Relaxed structures: MgZn2O3

In MgZn2O3, one Zn atom in 8 (site 2 of 2) was replaced by Ga or Sn. All runs used one cell of 24 atoms, in which the atoms and the lattice relaxed.

Ga substituting for Zn (site 2 of 2) in MgZn2O3 (R3), 1 in 8, relaxed in r2SCAN (VASP):
24
Lattice="-5.6522 0 0 2.8261 -4.895 0 2.8261 -1.6317 10.3975" pbc="T T T"
O 0 -3.263 0.643
O 2.826 -4.895 0.689
O -2.826 -1.632 0.671
Ga 2.826 -4.895 2.577
Mg 0 -3.263 2.605
Mg -2.826 -1.632 2.628
O 1.024 -4.893 3.168
O -1.924 -3.336 3.168
O 0.899 -1.561 3.168
Zn 0.964 -4.896 5.238
Zn -1.896 -3.282 5.238
Zn 0.932 -1.612 5.238
O 0 -3.263 5.772
O -2.826 -1.632 5.795
O 2.826 -4.895 5.862
Mg 2.826 -4.895 7.842
Zn 0 -3.263 7.801
Mg -2.826 -1.632 7.793
O 0.94 -4.911 8.403
O -1.896 -3.253 8.403
O 0.957 -1.626 8.403
Zn 0.947 -4.862 10.378
Zn -1.858 -3.284 10.378
Zn 0.911 -1.644 10.378

Ga substituting for Zn (site 2 of 2) in MgZn2O3 (R3), 1 in 8, relaxed in PBEsol (VASP):
24
Lattice="-5.6558 0 0 2.8279 -4.898 0 2.8279 -1.6327 10.3874" pbc="T T T"
O 0 -3.265 0.635
O 2.828 -4.898 0.688
O -2.828 -1.633 0.668
Ga 2.828 -4.898 2.576
Mg 0 -3.265 2.605
Mg -2.828 -1.633 2.631
O 1.031 -4.895 3.17
O -1.927 -3.344 3.17
O 0.896 -1.558 3.17
Zn 0.966 -4.898 5.232
Zn -1.897 -3.286 5.232
Zn 0.931 -1.612 5.232
O 0 -3.265 5.765
O -2.828 -1.633 5.776
O 2.828 -4.898 5.852
Mg 2.828 -4.898 7.839
Zn 0 -3.265 7.795
Mg -2.828 -1.633 7.782
O 0.935 -4.909 8.396
O -1.892 -3.253 8.396
O 0.956 -1.633 8.396
Zn 0.947 -4.865 10.367
Zn -1.859 -3.286 10.367
Zn 0.912 -1.646 10.367

Sn substituting for Zn (site 2 of 2) in MgZn2O3 (R3), 1 in 8, relaxed in r2SCAN (VASP):
24
Lattice="-5.684 0 0 2.842 -4.9225 0 2.842 -1.6408 10.5463" pbc="T T T"
O 0 -3.282 0.722
O -2.842 -1.641 0.684
Sn 2.842 -4.922 2.516
Mg 0 -3.282 2.738
Mg -2.842 -1.641 2.675
O 0.871 -4.94 3.393
O -1.872 -3.206 3.393
O 1.001 -1.698 3.393
Zn 0.913 -4.966 5.421
Zn -1.915 -3.23 5.421
Zn 1.002 -1.649 5.421
O 2.842 -4.922 5.859
O 0 -3.282 5.877
O -2.842 -1.641 6.115
Mg 2.842 -4.922 7.834
Zn 0 -3.282 7.884
Mg -2.842 -1.641 8.22
O 1.015 -4.843 8.459
O -1.86 -3.38 8.459
O 0.844 -1.622 8.459
O -2.842 -1.641 10.378
Zn 0.992 -4.856 10.451
Zn -1.859 -3.354 10.451
Zn 0.867 -1.636 10.451

Sn substituting for Zn (site 2 of 2) in MgZn2O3 (R3), 1 in 8, relaxed in PBEsol (VASP):
24
Lattice="-5.6904 0 0 2.8452 -4.928 0 2.8452 -1.6427 10.5227" pbc="T T T"
O 0 -3.285 0.711
O -2.845 -1.643 0.676
Sn 2.845 -4.928 2.486
Mg 0 -3.285 2.73
Mg -2.845 -1.643 2.67
O 0.873 -4.945 3.378
O -1.874 -3.212 3.378
O 1.001 -1.7 3.378
Zn 0.918 -4.972 5.396
Zn -1.919 -3.237 5.396
Zn 1.001 -1.647 5.396
O 2.845 -4.928 5.848
O 0 -3.285 5.862
O -2.845 -1.643 6.091
Mg 2.845 -4.928 7.825
Zn 0 -3.285 7.865
Mg -2.845 -1.643 8.195
O 1.008 -4.85 8.451
O -1.859 -3.376 8.451
O 0.851 -1.63 8.451
Zn 0.996 -4.855 10.433
Zn -1.857 -3.363 10.433
O -2.845 -1.643 10.417
Zn 0.861 -1.638 10.433
